Relaxed structures: LiFeO2

Films of LiFeO2 with (001) faces were cut to different thicknesses. Each has the bulk's composition, and bare surfaces. The in-plane lattice was held at the bulk's, and all atoms relaxed.

The (001) surface of LiFeO2 (I41/amd), 4.1 Å film, spin-polarized, relaxed in PBEsol (VASP):
8
Lattice="3.9902 0 0 0 3.9902 0 0 0 15.2154" pbc="T T F"
O 0 1.995 6.488
Li 0 0 6.561
O 1.995 0 6.556
Fe 1.995 1.995 6.631
Fe 1.995 0 8.584
O 0 0 8.728
Li 0 1.995 8.654
O 1.995 1.995 8.659

The (001) surface of LiFeO2 (I41/amd), 6.1 Å film, spin-polarized, relaxed in PBEsol (VASP):
12
Lattice="3.9902 0 0 0 3.9902 0 0 0 17.246" pbc="T T F"
O 0 1.995 6.445
Li 0 0 6.513
O 1.995 0 6.631
Fe 1.995 1.995 6.623
O 0 0 8.632
Fe 1.995 0 8.623
Li 0 1.995 8.623
O 1.995 1.995 8.614
Fe 0 0 10.623
O 1.995 0 10.615
Li 1.995 1.995 10.733
O 0 1.995 10.801

The (001) surface of LiFeO2 (I41/amd), 8.1 Å film, spin-polarized, relaxed in PBEsol (VASP):
16
Lattice="3.9902 0 0 0 3.9902 0 0 0 19.2765" pbc="T T F"
Li 0 0 6.479
O 0 1.995 6.451
O 1.995 0 6.637
Fe 1.995 1.995 6.62
Fe 1.995 0 8.609
Li 0 1.995 8.582
O 1.995 1.995 8.601
O 0 0 8.709
O 1.995 0 10.568
Fe 0 0 10.668
O 0 1.995 10.676
Li 1.995 1.995 10.695
O 0 0 12.64
Fe 0 1.995 12.657
Li 1.995 0 12.797
O 1.995 1.995 12.825
